Trigonal ReW3S6Se2 from first principles

ReW3S6Se2 was derived from Mo2S3Se (P3m1; itself made from MoS2 by substitution) by replacing Mo by W, then replacing 25% of the W by Re in an ordered pattern. Its cell repeats the parent's along one axis only, so it is a superlattice, whose gap and energy can be far from those of a well-mixed alloy.

We optimised the atoms and lattice with plane-wave PBE+D3(BJ) in our DFT code, keeping the symmetry. We then ran LAK (VASP) on the result.

Computing times, on virtual CPUs of a shared Intel Xeon (Granite Rapids) server
Method | k-points | One run
PBE+D3(BJ) (our DFT code) | 11×11×1 | 2.7 min on 1 CPU
LAK (VASP) | 11×11×1 | not given
HSE06 (our DFT code) | 6×6×1 | 5.5 min on 2 CPUs
One run is the wall time to compute the 12-atom cell from scratch, at fixed geometry with those k-points, plus any analysis of its bands, orbitals and charges, which differs between methods.

A machine-learned potential finds that this structure, once disturbed, distorts and gains at least 15 meV per atom. The density of states is a broadened average over interpolated bands, and can be 20% or more from the value at the Fermi level itself. The formation energy's elemental references include the S8 molecule. The spins were started parallel, and another order may lie lower. A review of the runs doubts the density of states, as the average over energy may be far from the value at the Fermi level itself, and can even change the other way.

{"space_group": "P3m1 (No. 156)", "abc_angstrom": [3.196, 3.196, 24.367], "angles": [90, 90, 120], "sites": [["S", "1a", 0, 0, 0.1859], ["S", "1a", 0, 0, 0.6878], ["S", "1b", 0.3333, 0.6667, 0.4403], ["S", "1b", 0.3333, 0.6667, 0.9442], ["S", "1a", 0, 0, 0.0616], ["S", "1a", 0, 0, 0.5597], ["Se", "1b", 0.3333, 0.6667, 0.3059], ["Se", "1b", 0.3333, 0.6667, 0.8098], ["Re", "1b", 0.3333, 0.6667, 0.1237], ["W", "1b", 0.3333, 0.6667, 0.6238], ["W", "1a", 0, 0, 0.3768], ["W", "1a", 0, 0, 0.8806]]}

Property | Method and value
Formation energy (eV/atom) | PBE+D3(BJ) gives −0.710
Spin moment per atom (μB) | PBE+D3(BJ) gives 0.04, LAK gives 0.08
Volume per atom (Å³) | PBE+D3(BJ) gives 17.97
Density of states within 0.4 eV of E_F (states/eV per atom) | PBE+D3(BJ) gives 0.24, LAK gives 0.14

It has no band gap in PBE+D3(BJ), and the states at the Fermi level are mainly Re d.